Relaxed structures from a DFT study of Ru on Ti's site in PbTiO3 (P4mm)

They can include metastable forms and reference structures, such as a clean host or a free molecule. Learned potentials proposed many of the starting structures, and made any amorphous part.

A periodic cell (O36Pb12RuTi11, charge -2), relaxed in r2SCAN:
60
Lattice="7.6846 -3.8423 4.4826 3.8423 7.6846 -4.4826 -3.8423 7.6846 4.4826" pbc="T T T"
Pb 3.808 7.637 -4.305
O 3.806 5.701 -2.755
Ti 5.765 5.727 -2.333
O 1.852 9.631 -0.568
O 1.88 5.735 -0.542
O 5.751 5.695 -0.549
O 1.887 1.885 -0.441
Pb 3.95 7.82 -0.023
Pb 3.89 11.427 0.009
Pb 7.68 3.839 0.116
Pb 3.857 3.887 0.149
Pb -0.045 7.712 0.128
Pb -0.013 11.475 0.137
Pb -0.049 3.88 0.162
O 7.662 5.772 1.62
O 1.909 7.723 1.639
O 5.775 7.714 1.627
O 5.783 -0.046 1.71
O 7.697 1.879 1.672
O 5.793 3.849 1.697
O 9.555 3.808 1.718
O -0.024 5.795 1.707
O 3.869 5.81 1.666
O 3.85 9.601 1.657
O 1.912 11.482 1.67
O 1.901 -0.133 1.76
O -0.129 1.916 1.763
Ru 1.916 1.918 1.782
O 3.953 1.908 1.775
O 1.939 3.964 1.762
O -0.028 9.599 1.75
Ti 1.938 5.797 2.119
Ti 5.775 5.777 2.1
Ti 9.574 5.778 2.129
Ti 1.907 9.589 2.148
Ti 5.764 9.602 2.133
Ti 5.766 1.906 2.151
Ti 9.582 1.892 2.18
O 5.764 -1.989 3.903
O 5.811 1.908 3.938
O 1.951 1.955 3.853
O -1.966 5.754 3.898
O 1.932 5.836 3.911
O 5.811 5.816 3.857
O 1.94 9.571 3.911
O 5.79 9.601 3.888
Pb 3.647 3.66 4.387
Pb 3.752 0.084 4.475
Pb 0.021 7.61 4.638
Pb 3.855 7.608 4.619
O 3.824 1.941 6.113
O 1.922 3.818 6.115
O 5.712 0.031 6.16
O 5.761 3.853 6.231
O 0.013 5.704 6.171
O 3.841 5.742 6.228
O 5.74 7.643 6.236
Ti 5.741 1.933 6.618
Ti 1.93 5.728 6.627
Ti 5.718 5.719 6.728

A periodic cell (O36Pb12RuTi11, atomic moments summing to 1.9 μB), relaxed in r2SCAN:
60
Lattice="7.6846 -3.8423 4.4826 3.8423 7.6846 -4.4826 -3.8423 7.6846 4.4826" pbc="T T T"
Pb 3.782 7.624 -4.368
O 3.817 5.722 -2.774
Ti 5.768 5.755 -2.367
O 1.909 5.805 -0.552
O 5.779 5.762 -0.603
O 1.901 9.623 -0.597
O 1.913 1.913 -0.392
Pb 7.683 3.848 0.101
Pb -0.071 3.918 0.094
Pb 3.902 3.911 0.077
Pb -0.024 7.716 0.134
Pb 3.851 7.72 0.059
Pb 7.658 7.72 0.057
Pb -0.012 11.484 0.148
Pb 3.859 11.487 0.07
O 1.919 -0.075 1.639
O -0.075 1.927 1.645
O 3.919 1.915 1.621
O 1.928 3.923 1.628
O 3.867 5.806 1.648
O 7.68 5.787 1.649
O 5.776 7.718 1.649
O 5.782 -0.036 1.697
O 7.688 1.898 1.692
O 9.572 3.828 1.697
O 5.787 3.865 1.672
O -0.023 5.798 1.702
O 1.926 7.709 1.663
O 3.863 9.603 1.668
O 1.923 11.501 1.679
O -0.024 9.595 1.779
Ru 1.924 1.926 1.864
Ti 5.766 1.926 2.119
Ti 1.934 5.774 2.111
Ti 5.776 5.783 2.119
Ti 9.592 5.775 2.119
Ti 9.59 1.921 2.172
Ti 1.938 9.6 2.158
Ti 5.769 9.599 2.182
Ti -1.931 9.597 2.287
O 1.945 1.935 3.677
O 5.737 -1.94 3.914
O 5.758 1.943 3.886
O -1.941 5.719 3.923
O 1.956 5.769 3.878
O 5.772 5.779 3.877
O 1.976 9.586 3.913
O 5.776 9.58 3.941
Pb 3.843 3.84 4.583
Pb 0.076 7.612 4.571
Pb 3.867 7.648 4.626
O 5.731 0.033 6.148
O 0.018 5.716 6.143
O 3.827 1.938 6.157
O 1.928 3.818 6.159
O 5.745 3.868 6.239
O 3.86 5.733 6.235
O 5.742 7.645 6.268
Ti 5.746 1.922 6.648
Ti 1.922 5.742 6.642

A periodic cell (O36Pb12RuTi11, charge +2, atomic moments summing to 1.8 μB), relaxed in r2SCAN:
60
Lattice="7.6846 -3.8423 4.4826 3.8423 7.6846 -4.4826 -3.8423 7.6846 4.4826" pbc="T T T"
O 3.849 5.741 -2.788
Ti 5.772 5.741 -2.35
O 1.944 5.81 -0.567
O 5.77 5.754 -0.59
O 1.92 9.619 -0.633
O 1.921 1.919 -0.399
Pb 3.901 3.946 0.026
Pb 7.687 3.846 0.082
Pb -0.029 7.727 0.13
Pb 3.812 7.704 0.098
Pb 7.683 7.691 0.09
Pb -0.01 11.472 0.139
Pb 3.828 11.507 0.12
O 1.92 -0.022 1.645
O 0.054 1.927 1.591
O 3.785 1.923 1.586
O 1.919 3.867 1.628
O 5.736 -0.004 1.692
O 7.692 1.923 1.718
O 5.735 3.849 1.661
O 9.632 3.852 1.671
O -0.01 5.777 1.683
O 3.837 5.784 1.651
O 7.677 5.769 1.678
O 1.923 7.701 1.696
O 5.764 7.701 1.673
O 3.856 9.601 1.704
O 1.926 11.506 1.709
O -0.018 9.595 1.779
Ru 1.922 1.926 1.861
Ti 5.819 1.931 2.091
Ti 1.918 5.79 2.125
Ti 5.744 5.775 2.131
Ti 9.554 5.768 2.097
Ti 9.626 1.93 2.155
Ti 1.934 9.599 2.202
Ti 5.767 9.591 2.21
Ti -1.917 9.61 2.29
O 1.93 1.923 3.62
O 5.732 -1.914 3.933
O 5.762 1.931 3.85
O -1.92 5.714 3.92
O 1.932 5.775 3.886
O 5.738 5.759 3.887
O 1.95 9.595 3.958
O 5.784 9.583 3.97
Pb 7.619 0.122 4.515
Pb 0.084 7.576 4.523
Pb 7.639 11.422 4.53
Pb 3.872 3.879 4.629
Pb 3.876 7.638 4.619
O 5.772 0.004 6.12
O 0.005 5.734 6.148
O 3.832 1.912 6.175
O 1.925 3.821 6.196
O 5.74 3.861 6.242
O 3.852 5.754 6.239
O 5.753 7.661 6.27
Ti 5.75 1.916 6.645
Ti 1.923 5.75 6.659

A periodic cell (O36Pb12RuTi11, charge +4), relaxed in r2SCAN:
60
Lattice="7.6846 -3.8423 4.4826 3.8423 7.6846 -4.4826 -3.8423 7.6846 4.4826" pbc="T T T"
O 3.855 5.781 -2.793
Ti 5.759 5.676 -2.386
O 5.73 5.716 -0.621
O 1.881 9.603 -0.585
O 1.969 5.787 -0.531
O 1.905 1.907 -0.382
Pb 3.948 3.938 0.021
Pb 11.411 3.729 0.053
Pb 7.686 3.833 0.104
Pb -0.063 7.729 0.119
Pb 3.804 7.683 0.1
Pb 7.674 7.669 0.139
Pb -0.047 11.449 0.125
Pb 3.823 11.502 0.114
O 1.927 0.076 1.596
O 0.068 1.916 1.625
O 3.772 1.916 1.561
O 1.917 3.762 1.553
O 5.727 -0.01 1.682
O 7.699 1.917 1.741
O 5.719 3.824 1.68
O 9.627 3.854 1.696
O -0.012 5.724 1.688
O 3.814 5.733 1.653
O 7.653 5.756 1.71
O 1.924 7.686 1.708
O 5.735 7.684 1.707
O 3.842 9.601 1.697
O 1.916 11.503 1.708
Ru 1.924 1.922 1.843
O -0.025 9.581 1.789
Ti 5.842 1.913 2.101
Ti 1.9 5.83 2.093
Ti 9.515 5.752 2.146
Ti 9.63 1.91 2.191
Ti 5.717 5.762 2.163
Ti 1.921 9.591 2.19
Ti 5.751 9.586 2.215
Ti -1.923 9.604 2.311
O 1.971 1.951 3.572
O 5.742 -1.923 3.935
O 5.783 1.879 3.867
O 5.719 5.739 3.918
O 1.888 5.79 3.859
O -1.92 5.738 3.951
O 1.923 9.594 3.95
O 5.792 9.622 3.98
Pb 7.538 0.113 4.521
Pb 0.124 7.563 4.52
Pb 3.885 7.629 4.632
Pb 3.87 3.868 4.654
O 5.758 -0.017 6.144
O -0.016 5.756 6.132
O 3.816 1.899 6.182
O 1.907 3.82 6.189
O 5.733 3.842 6.245
O 3.844 5.741 6.233
O 5.762 7.661 6.287
Ti 5.739 1.923 6.676
Ti 1.917 5.737 6.656

A periodic cell (O36Pb12RuTi11, charge -4), relaxed in r2SCAN:
60
Lattice="7.6846 -3.8423 4.4826 3.8423 7.6846 -4.4826 -3.8423 7.6846 4.4826" pbc="T T T"
O 3.816 5.727 -2.852
Ti 5.744 5.744 -2.389
O 1.971 2 -0.711
O 1.814 5.689 -0.721
O 5.77 5.711 -0.603
O 1.849 9.566 -0.602
Pb 3.865 7.646 -0.109
Pb 7.641 3.869 0.037
Pb 7.575 7.704 0.014
Pb 3.884 11.403 0.003
Pb 0.03 11.519 0.017
Pb 0.054 7.637 0.133
Pb 0.104 3.778 0.154
Pb 3.698 3.76 0.269
O 1.817 -0.082 1.47
O -0.092 1.823 1.472
O 7.678 1.892 1.569
O 9.564 3.815 1.629
O 7.7 5.778 1.623
O 0.014 9.659 1.626
O 1.929 11.538 1.626
O 5.808 0.011 1.675
O 3.994 1.936 1.678
O 5.859 3.857 1.74
O 1.87 4.007 1.675
O 0.002 5.789 1.705
O 5.774 7.651 1.668
O 3.814 9.574 1.655
O 1.81 7.7 1.862
Ti 9.586 1.9 2.016
O 3.866 5.681 1.996
Ti 9.592 5.74 2.094
Ti 1.928 9.608 2.122
Ti 5.768 9.609 2.057
Ti 5.788 1.924 2.161
Ti 5.772 5.762 2.178
Ti 1.93 5.783 2.269
Ru 1.441 1.451 2.812
O 5.735 -1.888 3.864
O 5.755 1.936 3.945
O -1.878 5.748 3.896
O 5.911 5.793 3.936
O 5.699 9.546 3.864
O 1.969 9.697 3.877
O 1.856 5.658 4.043
O 2.178 2.18 4.429
Pb 3.842 3.816 4.497
Pb 3.817 7.719 4.531
Pb 7.66 11.519 4.475
Pb -0.098 7.799 4.652
O 5.735 7.673 6.024
O 3.84 5.755 6.141
O 5.828 -0.021 6.235
O 5.804 3.846 6.169
O -0.03 5.854 6.219
O 3.889 1.906 6.287
O 1.857 3.871 6.3
Ti 5.766 5.765 6.498
Ti 5.792 1.895 6.618
Ti 1.896 5.778 6.583

A periodic cell (O36Pb12RuTi11, charge -3, atomic moments summing to 1 μB), relaxed in r2SCAN:
60
Lattice="7.6846 -3.8423 4.4826 3.8423 7.6846 -4.4826 -3.8423 7.6846 4.4826" pbc="T T T"
O 3.802 5.714 -2.87
Ti 5.74 5.719 -2.398
O 1.974 1.986 -0.686
O 1.844 5.702 -0.67
O 5.728 5.731 -0.629
O 1.877 9.538 -0.639
Pb 3.912 7.71 -0.095
Pb 7.624 3.831 0.044
Pb -0.003 11.51 0.028
Pb 0.05 7.633 0.119
Pb 7.654 7.715 0.057
Pb 3.893 11.495 0.051
Pb 0.103 3.789 0.175
Pb 3.692 3.747 0.288
O 1.812 -0.102 1.526
O -0.112 1.812 1.516
O 7.678 1.891 1.6
O 9.549 3.799 1.613
O 7.675 5.776 1.604
O 5.768 7.664 1.632
O 0.011 9.642 1.617
O 3.82 9.579 1.623
O 1.933 11.513 1.612
O 5.802 0.006 1.694
O 3.98 1.909 1.714
O 5.836 3.852 1.733
O 1.858 3.977 1.725
O -0.002 5.785 1.71
O 1.829 7.689 1.801
O 3.852 5.706 1.917
Ti 5.767 9.614 2.045
Ti 9.587 1.895 2.063
Ti 9.566 5.739 2.073
Ti 1.923 9.585 2.104
Ti 5.781 1.922 2.187
Ti 5.752 5.765 2.151
Ti 1.931 5.778 2.255
Ru 1.545 1.562 2.656
O 5.707 9.553 3.847
O 5.737 -1.888 3.892
O -1.88 5.747 3.908
O 5.867 5.804 3.911
O 1.962 9.65 3.863
O 5.777 1.928 3.969
O 1.874 5.719 4.037
O 2.172 2.172 4.393
Pb 3.836 3.815 4.524
Pb 3.821 7.711 4.55
Pb 7.629 11.482 4.486
Pb -0.081 7.791 4.67
O 5.739 7.67 6.055
O 5.777 -0.007 6.195
O 5.797 3.848 6.173
O -0.015 5.799 6.191
O 3.845 5.758 6.161
O 3.888 1.928 6.285
O 1.889 3.88 6.289
Ti 5.77 5.764 6.529
Ti 5.795 1.913 6.625
Ti 1.917 5.788 6.608

A periodic cell (O36Pb12RuTi11, charge -1, atomic moments summing to 1 μB), relaxed in r2SCAN:
60
Lattice="7.6846 -3.8423 4.4826 3.8423 7.6846 -4.4826 -3.8423 7.6846 4.4826" pbc="T T T"
Pb 3.82 7.62 -4.336
O 3.819 5.703 -2.766
Ti 5.778 5.737 -2.342
O 5.772 5.721 -0.564
O 1.897 5.786 -0.562
O 1.908 9.633 -0.614
O 1.906 1.898 -0.414
Pb 3.909 7.777 0.015
Pb 7.597 7.769 0.002
Pb 3.907 11.444 0.031
Pb -0.047 3.928 0.119
Pb 3.865 3.924 0.106
Pb 7.684 3.854 0.103
Pb -0.026 7.726 0.129
Pb -0.001 11.479 0.144
O 7.681 5.779 1.639
O 1.92 7.729 1.645
O 5.783 7.72 1.641
O 1.92 -0.126 1.721
O 5.78 -0.039 1.705
O -0.073 1.935 1.669
O 3.921 1.912 1.651
O 7.687 1.898 1.68
O 9.58 3.824 1.693
O 5.782 3.864 1.677
O 1.934 3.974 1.706
O -0.024 5.817 1.698
O 3.871 5.824 1.659
O 3.864 9.604 1.666
O 1.919 11.481 1.672
Ru 1.926 1.928 1.825
O -0.028 9.596 1.764
Ti 5.764 1.923 2.112
Ti 1.941 5.795 2.12
Ti 5.782 5.784 2.108
Ti 9.591 5.789 2.097
Ti 9.589 1.913 2.162
Ti 1.928 9.598 2.164
Ti 5.771 9.603 2.166
O 1.958 1.952 3.777
O 5.759 -1.955 3.922
O 5.762 1.939 3.885
O -1.952 5.733 3.908
O 1.949 5.816 3.904
O 5.79 5.796 3.865
O 1.964 9.58 3.922
O 5.79 9.584 3.924
Pb 3.744 3.763 4.5
Pb 0.051 7.59 4.602
Pb 3.868 7.629 4.622
O 5.734 0.044 6.137
O 3.826 1.939 6.133
O 1.935 3.821 6.153
O 5.744 3.863 6.231
O 0.025 5.7 6.166
O 3.855 5.742 6.232
O 5.74 7.646 6.251
Ti 5.745 1.93 6.632
Ti 1.93 5.741 6.649
Ti 5.737 5.737 6.748

A periodic cell (O36Pb12RuTi11, charge +1, atomic moments summing to 2.8 μB), relaxed in r2SCAN:
60
Lattice="7.6846 -3.8423 4.4826 3.8423 7.6846 -4.4826 -3.8423 7.6846 4.4826" pbc="T T T"
O 3.838 5.747 -2.781
Ti 5.773 5.741 -2.368
O 1.924 5.801 -0.553
O 5.778 5.757 -0.608
O 1.901 9.621 -0.598
O 1.915 1.914 -0.407
Pb 3.909 3.92 0.043
Pb 7.686 3.847 0.101
Pb 11.459 3.771 0.078
Pb -0.029 7.716 0.131
Pb 3.843 7.712 0.066
Pb 7.664 7.708 0.068
Pb -0.013 11.485 0.141
Pb 3.851 11.499 0.077
O 1.919 -0.021 1.642
O -0.02 1.926 1.647
O 3.864 1.913 1.624
O 1.926 3.868 1.63
O 3.848 5.778 1.65
O 5.763 -0.015 1.695
O 7.691 1.911 1.711
O 9.601 3.843 1.693
O 5.76 3.852 1.67
O -0.01 5.772 1.696
O 7.676 5.773 1.671
O 1.925 7.7 1.682
O 5.764 7.706 1.661
O 3.859 9.603 1.674
O 1.923 11.509 1.694
O -0.019 9.595 1.776
Ru 1.924 1.926 1.852
Ti 5.784 1.93 2.118
Ti 1.93 5.789 2.111
Ti 5.762 5.779 2.129
Ti 9.574 5.773 2.125
Ti 9.605 1.925 2.173
Ti 1.939 9.601 2.17
Ti 5.765 9.596 2.189
Ti -1.925 9.601 2.279
O 1.943 1.932 3.666
O 5.738 -1.932 3.917
O 5.764 1.936 3.88
O -1.934 5.721 3.922
O 1.947 5.772 3.874
O 5.759 5.77 3.885
O 1.965 9.591 3.925
O 5.777 9.587 3.948
Pb 7.604 0.085 4.544
Pb 0.09 7.607 4.539
Pb 3.853 3.851 4.596
Pb 3.871 7.65 4.624
O 5.75 0.012 6.146
O 0.007 5.742 6.141
O 3.828 1.924 6.166
O 1.923 3.823 6.171
O 5.749 3.86 6.241
O 3.857 5.746 6.237
O 5.753 7.658 6.267
Ti 5.748 1.917 6.649
Ti 1.921 5.747 6.645

A periodic cell (O36Pb12RuTi11, charge +3, atomic moments summing to 0.9 μB), relaxed in r2SCAN:
60
Lattice="7.6846 -3.8423 4.4826 3.8423 7.6846 -4.4826 -3.8423 7.6846 4.4826" pbc="T T T"
O 3.862 5.76 -2.793
Ti 5.776 5.712 -2.36
O 5.751 5.727 -0.597
O 1.959 5.795 -0.557
O 1.913 9.616 -0.627
O 1.928 1.917 -0.399
Pb 3.914 3.956 0.027
Pb 7.693 3.845 0.089
Pb -0.033 7.734 0.125
Pb 3.817 7.712 0.094
Pb 7.679 7.687 0.1
Pb -0.012 11.463 0.129
Pb 3.833 11.501 0.113
O 1.921 0.012 1.644
O 0.076 1.929 1.584
O 3.755 1.918 1.582
O 1.921 3.838 1.621
O 5.728 0.002 1.692
O 7.703 1.927 1.726
O 5.72 3.838 1.67
O 9.645 3.855 1.674
O -0.005 5.759 1.682
O 3.828 5.768 1.654
O 7.667 5.761 1.687
O 1.925 7.702 1.699
O 5.757 7.697 1.681
O 3.853 9.603 1.703
O 1.928 11.505 1.709
Ru 1.92 1.929 1.839
O -0.014 9.596 1.778
Ti 5.843 1.929 2.091
Ti 1.913 5.815 2.115
Ti 5.732 5.778 2.141
Ti 9.534 5.765 2.104
Ti 9.639 1.924 2.165
Ti 1.93 9.6 2.204
Ti 5.765 9.594 2.209
Ti -1.912 9.61 2.296
O 1.904 1.94 3.604
O 5.738 -1.921 3.936
O 5.789 1.912 3.854
O -1.912 5.733 3.927
O 1.907 5.804 3.88
O 5.733 5.763 3.896
O 1.933 9.597 3.964
O 5.797 9.602 3.972
Pb 7.598 0.131 4.507
Pb 0.102 7.562 4.526
Pb 7.625 11.411 4.519
Pb 3.87 3.879 4.628
Pb 3.888 7.638 4.62
O 5.777 -0.003 6.125
O 0.001 5.749 6.143
O 3.831 1.907 6.174
O 1.922 3.825 6.195
O 5.743 3.857 6.237
O 3.853 5.757 6.234
O 5.763 7.666 6.271
Ti 5.748 1.922 6.651
Ti 1.928 5.746 6.661

A periodic cell (O69Pb23RuTi22, charge -2), relaxed in r2SCAN:
115
Lattice="-11.5269 3.8423 0 0 -11.5269 4.4826 -3.8423 7.6846 8.9651" pbc="T T T"
Pb -11.56 3.808 0.14
O -3.862 1.891 1.643
O -3.859 -1.967 1.666
O -9.602 -0.038 1.658
O -5.755 -0.03 1.676
O -1.966 -0.042 1.678
O -11.554 1.859 1.674
O -7.663 1.875 1.686
O -9.62 3.718 1.721
Ti -5.769 -1.937 2.132
Ti -1.934 -1.945 2.132
Ti -9.609 1.91 2.134
Ti -5.753 1.907 2.142
Ti -1.928 1.915 2.135
Ti -9.607 -1.928 2.157
O -5.758 -5.764 3.906
O -1.911 -5.784 3.894
O -9.605 -1.905 3.913
O -5.777 -1.944 3.892
O -1.931 -1.942 3.886
O -9.608 1.908 3.912
O -5.74 1.906 3.898
O -1.936 1.917 3.913
O -9.576 5.793 3.868
O -9.618 -5.772 4.031
Pb -7.777 3.937 4.478
Pb -11.408 3.97 4.453
Pb -7.663 -7.709 4.646
Pb -3.844 -7.682 4.599
Pb -3.836 -3.823 4.598
Pb -11.523 0.042 4.587
Pb -7.676 0.039 4.595
Pb -3.817 0.023 4.573
Pb -3.841 3.859 4.582
Pb -11.555 -3.815 4.657
Pb -7.66 -3.799 4.665
O -3.826 -5.737 6.14
O -3.824 -1.877 6.144
O -9.608 0.034 6.141
O -5.738 0.03 6.143
O -11.52 1.945 6.139
O -13.433 3.867 6.124
O -9.602 3.859 6.123
O -5.76 3.858 6.14
O -11.514 5.773 6.12
O -7.693 5.775 6.127
O -13.435 7.684 6.143
O -5.727 -7.704 6.188
O -1.959 -7.659 6.189
O -11.651 -5.784 6.206
O -7.558 -5.744 6.249
O -5.717 -3.798 6.194
O -1.93 -3.81 6.153
O -11.549 -1.873 6.183
O -7.652 -1.856 6.194
O -7.687 1.937 6.156
O -3.837 1.941 6.15
Ru -9.604 -5.76 6.25
O -9.592 -3.711 6.25
Ti -5.75 -5.75 6.646
Ti -1.931 -5.729 6.631
Ti -9.607 -1.896 6.64
Ti -5.738 -1.885 6.634
Ti -1.897 -1.879 6.587
Ti -9.61 1.932 6.592
Ti -5.774 1.951 6.59
Ti -13.444 5.766 6.58
Ti -9.608 5.765 6.599
Ti -5.765 5.775 6.58
O -13.437 1.961 8.349
O -13.434 5.746 8.343
O -5.773 5.751 8.345
O -5.729 -5.742 8.427
O -13.472 -1.869 8.39
O -9.608 -1.87 8.421
O -5.708 -1.858 8.391
O -9.628 1.934 8.355
O -5.764 1.93 8.352
O -9.617 5.748 8.354
O -13.429 9.567 8.364
Pb -7.883 -4.028 8.866
Pb -11.455 -3.929 8.964
Pb -3.858 -3.822 9.099
Pb -11.545 -0.001 9.086
Pb -7.687 -0.039 9.069
Pb -3.841 -0.026 9.088
Pb -11.555 3.812 9.085
Pb -7.687 3.81 9.059
Pb -3.845 3.815 9.059
Pb -11.538 7.668 9.065
Pb -7.694 7.673 9.061
O -3.83 -5.76 10.644
O -9.61 -3.844 10.613
O -11.528 -1.911 10.623
O -9.626 0.01 10.647
O -5.758 -0.003 10.641
O -9.618 3.824 10.639
O -5.783 3.811 10.628
O -11.531 5.743 10.65
O -5.739 -3.835 10.674
O -7.695 -1.888 10.671
O -3.832 -1.905 10.701
O -13.451 0.017 10.703
O -11.55 1.924 10.702
O -7.694 1.907 10.651
O -3.842 1.913 10.652
O -13.447 3.828 10.704
Ti -13.428 -1.937 11.086
Ti -9.607 -1.924 11.07
Ti -5.798 -1.947 11.1
Ti -9.616 1.916 11.116
Ti -5.77 1.903 11.101
Ti -13.462 1.917 11.207
O -9.64 -1.93 12.834
O -5.793 -1.93 12.862

A periodic cell (O69Pb23RuTi22, atomic moments summing to 1.9 μB), relaxed in r2SCAN:
115
Lattice="-11.5269 3.8423 0 0 -11.5269 4.4826 -3.8423 7.6846 8.9651" pbc="T T T"
Pb -0.057 -0.057 0.1
O -9.61 3.773 1.633
O -3.847 -1.946 1.687
O -9.606 -0.015 1.682
O -5.754 -0.011 1.692
O -1.946 -0.02 1.682
O -11.543 1.887 1.677
O -7.669 1.894 1.686
O -3.847 1.905 1.679
Ti -5.759 -1.924 2.142
Ti -1.927 -1.929 2.145
Ti -9.607 1.918 2.125
Ti -1.927 1.921 2.131
Ti -9.605 -1.92 2.164
Ti -5.756 1.916 2.15
O -9.602 5.764 3.694
O -5.73 -5.765 3.915
O -1.927 -5.761 3.899
O -9.609 -1.884 3.919
O -5.759 -1.919 3.902
O -1.921 -1.918 3.903
O -9.604 1.931 3.885
O -5.757 1.922 3.909
O -1.915 1.922 3.892
O -9.61 -5.765 4.07
Pb -7.624 -7.734 4.591
Pb -3.841 -7.677 4.603
Pb -11.586 -3.78 4.597
Pb -7.63 -3.777 4.598
Pb -3.832 -3.823 4.598
Pb -11.531 0.031 4.592
Pb -7.68 0.028 4.598
Pb -3.835 0.012 4.587
Pb -3.84 3.848 4.587
Pb -11.519 3.858 4.557
Pb -7.697 3.857 4.561
O -11.599 -5.767 6.118
O -7.612 -5.757 6.125
O -9.605 -3.763 6.13
O -9.604 3.864 6.144
O -11.51 5.769 6.145
O -7.704 5.771 6.148
O -5.735 -7.696 6.178
O -1.948 -7.661 6.184
O -3.837 -5.738 6.169
O -5.739 -3.811 6.18
O -1.929 -3.82 6.175
O -11.545 -1.883 6.174
O -7.665 -1.879 6.183
O -3.833 -1.887 6.174
O -9.609 0.025 6.164
O -5.749 0.018 6.171
O -11.525 1.944 6.157
O -7.686 1.94 6.171
O -3.833 1.937 6.171
O -5.768 3.85 6.153
O -13.434 3.855 6.151
O -13.436 7.683 6.156
Ru -9.605 -5.759 6.363
Ti -5.756 -5.75 6.621
Ti -1.927 -5.738 6.639
Ti -9.607 -1.903 6.618
Ti -5.748 -1.9 6.641
Ti -1.916 -1.903 6.625
Ti -9.611 1.934 6.618
Ti -5.76 1.93 6.621
Ti -13.439 5.762 6.616
Ti -5.773 5.764 6.602
Ti -9.61 5.76 6.659
O -5.767 -5.747 8.384
O -13.452 -1.892 8.401
O -9.609 -1.912 8.38
O -5.743 -1.906 8.402
O -13.442 1.938 8.384
O -9.627 1.933 8.378
O -5.76 1.921 8.381
O -13.437 5.745 8.375
O -9.616 5.749 8.412
O -5.775 5.756 8.361
O -13.443 9.564 8.378
Pb -11.519 -3.85 9.043
Pb -7.696 -3.847 9.041
Pb -3.83 -3.823 9.099
Pb -11.542 0.016 9.098
Pb -7.69 0 9.069
Pb -3.827 -0.013 9.104
Pb -11.55 3.819 9.111
Pb -7.686 3.831 9.078
Pb -3.845 3.822 9.075
Pb -11.532 7.669 9.084
Pb -7.694 7.681 9.079
O -9.609 -3.858 10.63
O -5.769 -3.838 10.643
O -11.53 -1.922 10.638
O -7.691 -1.923 10.633
O -5.773 3.83 10.649
O -3.842 -5.757 10.654
O -3.825 -1.922 10.724
O -13.447 0.021 10.722
O -9.612 0 10.655
O -5.766 -0.003 10.656
O -11.551 1.918 10.729
O -7.69 1.912 10.652
O -3.841 1.912 10.664
O -13.45 3.818 10.73
O -9.614 3.831 10.666
O -11.531 5.753 10.671
Ti -13.446 -1.928 11.105
Ti -9.608 -1.93 11.085
Ti -5.775 -1.921 11.108
Ti -9.605 1.919 11.125
Ti -5.77 1.922 11.106
Ti -13.453 1.919 11.239
O -9.61 -1.935 12.843
O -5.804 -1.928 12.863

A periodic cell (O69Pb23RuTi22, charge +2, atomic moments summing to 1.9 μB), relaxed in r2SCAN:
115
Lattice="-11.5269 3.8423 0 0 -11.5269 4.4826 -3.8423 7.6846 8.9651" pbc="T T T"
O -1.904 0.007 1.641
O -11.53 1.92 1.65
O -9.61 3.828 1.619
O -3.841 -1.913 1.674
O -9.61 -0.009 1.679
O -5.768 0.007 1.678
O -7.692 1.92 1.657
O -3.853 1.929 1.675
Ti -9.605 -1.927 2.144
Ti -5.761 -1.916 2.12
Ti -1.922 -1.92 2.122
Ti -9.611 1.895 2.116
Ti -5.783 1.923 2.129
Ti -1.968 1.924 2.084
O -9.607 5.781 3.613
O -1.918 1.917 3.835
O -5.742 -5.767 3.908
O -1.915 -5.77 3.883
O -9.607 -1.909 3.903
O -5.771 -1.927 3.885
O -1.917 -1.914 3.879
O -9.609 1.917 3.869
O -5.781 1.931 3.884
O -9.607 -5.768 4.043
Pb -7.62 -7.781 4.505
Pb -11.585 -3.742 4.508
Pb -7.621 -3.741 4.518
Pb -3.838 -7.681 4.551
Pb -3.819 -3.818 4.567
Pb -11.527 0.036 4.573
Pb -7.681 0.027 4.581
Pb -3.846 0.006 4.575
Pb -11.552 3.823 4.581
Pb -7.672 3.823 4.583
Pb -3.844 3.84 4.572
O -5.781 -7.68 6.129
O -1.898 -7.684 6.135
O -11.478 -5.769 6.065
O -7.732 -5.767 6.066
O -9.606 -3.822 6.112
O -5.778 -3.844 6.139
O -11.519 -1.912 6.146
O -11.527 1.937 6.145
O -13.446 3.845 6.138
O -5.77 3.845 6.141
O -9.606 3.862 6.137
O -11.516 5.762 6.135
O -7.704 5.768 6.136
O -13.441 7.678 6.142
O -3.829 -5.767 6.162
O -1.918 -3.84 6.16
O -7.681 -1.913 6.154
O -3.844 -1.919 6.158
O -9.605 0.016 6.17
O -5.763 0.005 6.165
O -7.687 1.938 6.157
O -3.838 1.927 6.16
Ru -9.603 -5.76 6.331
Ti -5.709 -5.758 6.573
Ti -1.899 -5.753 6.616
Ti -9.601 -1.888 6.614
Ti -5.756 -1.912 6.619
Ti -1.922 -1.918 6.613
Ti -9.611 1.937 6.616
Ti -5.758 1.921 6.618
Ti -13.444 5.755 6.613
Ti -9.613 5.761 6.648
Ti -5.774 5.762 6.587
O -5.762 -5.762 8.326
O -13.43 -1.918 8.374
O -9.608 -1.91 8.369
O -5.754 -1.929 8.377
O -13.446 1.926 8.37
O -9.621 1.937 8.374
O -5.759 1.922 8.378
O -13.442 5.748 8.372
O -9.612 5.763 8.405
O -5.762 5.777 8.35
O -13.448 9.59 8.362
Pb -3.9 7.584 8.987
Pb -7.706 7.676 9.049
Pb -11.547 -3.829 9.062
Pb -7.668 -3.816 9.056
Pb -3.821 -3.824 9.076
Pb -11.537 0.023 9.079
Pb -7.686 0.009 9.063
Pb -3.828 -0.017 9.084
Pb -11.544 3.823 9.089
Pb -7.69 3.837 9.067
Pb -3.846 3.814 9.053
Pb -11.536 7.657 9.058
O -3.845 -5.761 10.636
O -9.609 -3.86 10.613
O -5.768 -3.841 10.622
O -11.531 -1.929 10.621
O -7.686 -1.932 10.625
O -9.61 -0.001 10.65
O -5.765 -0.004 10.648
O -7.687 1.919 10.645
O -3.84 1.913 10.648
O -5.764 3.844 10.639
O -3.825 -1.928 10.7
O -13.445 0.017 10.695
O -11.545 1.921 10.708
O -13.451 3.817 10.71
O -9.607 3.84 10.659
O -11.532 5.759 10.654
Ti -13.452 -1.925 11.083
Ti -9.607 -1.931 11.065
Ti -5.762 -1.92 11.1
Ti -9.604 1.923 11.116
Ti -5.767 1.926 11.085
Ti -13.448 1.917 11.214
O -9.622 -1.921 12.829
O -5.784 -1.925 12.859
